Crystal record: TaV3Co2 (Fmm2)

This crystal was derived from Ta2Co (I4/mcm) by replacing 75% of the Ta by V in an ordered pattern.

Method
r2SCAN: meta-GGA DFT, gave the structure
HSE06: hybrid DFT, relaxed for itself
PBEsol: plane-wave DFT, relaxed for itself
MACE-MPA-0: machine-learned potential, relaxed for itself

Computing times, on virtual CPUs of a shared AMD EPYC server
Method | k-points | One run
r2SCAN | 9×9×9 | 73 s on 1 CPU
PBEsol | 9×9×9 | 46 s on 1 CPU
r2SCAN (second run) | 9×9×9 | 57 s on 1 CPU
HSEsol | 7×7×7 | 53 s on 4 CPUs
HSE06 | 7×7×7 | 54 s on 4 CPUs
MACE-MPA-0 | n/a | under 1 s on 1 CPU
One run is the wall time to compute the 6-atom cell from scratch, at fixed geometry with those k-points, plus any analysis of its bands, orbitals and charges, which differs between methods.

The properties listed below are for a state with no moment on Co. HSE06 tends to make a metal's bands too wide and its moments too large, so a GGA is often nearer to measurement. The density of states is a broadened average over interpolated bands, and can be 20% or more from the value at the Fermi level itself.

Structure
The crystal is orthorhombic (Fmm2). Its primitive cell in POSCAR format:
TaV3Co2
1.0
-2.8357 2.8357 2.3901
2.8357 -2.8357 2.3901
2.9126 2.9126 -2.3901
Co V Ta
2 3 1
Direct
0.7442 0.7558 0
0.2442 0.2558 0
0.1534 0.6587 0.8122
0.8413 0.3466 0.1878
0.6689 0.8311 0.5
0.348 0.152 0.5

Stability
At 0 K, PBEsol finds no imaginary vibration at the zone centre. Its r2SCAN energy of mixing from Ta2Co and V2Co in the I4/mcm structure is +28 meV/atom.

Properties
Property | r2SCAN | HSE06 | PBEsol | MACE-MPA-0
Formation energy (eV/atom) | −0.041 | 0.111 | −0.124 | −0.100
Volume per atom (Å³) | 13.16 | 13.00 | 12.96 | 13.39
Bulk modulus (GPa) | n/a | n/a | n/a | 166
Density of states within 0.4 eV of E_F (states/eV per atom) | 1.04 | 0.68 | 1.13 | n/a

It has no band gap in r2SCAN. It has none in HSEsol or HSE06 either.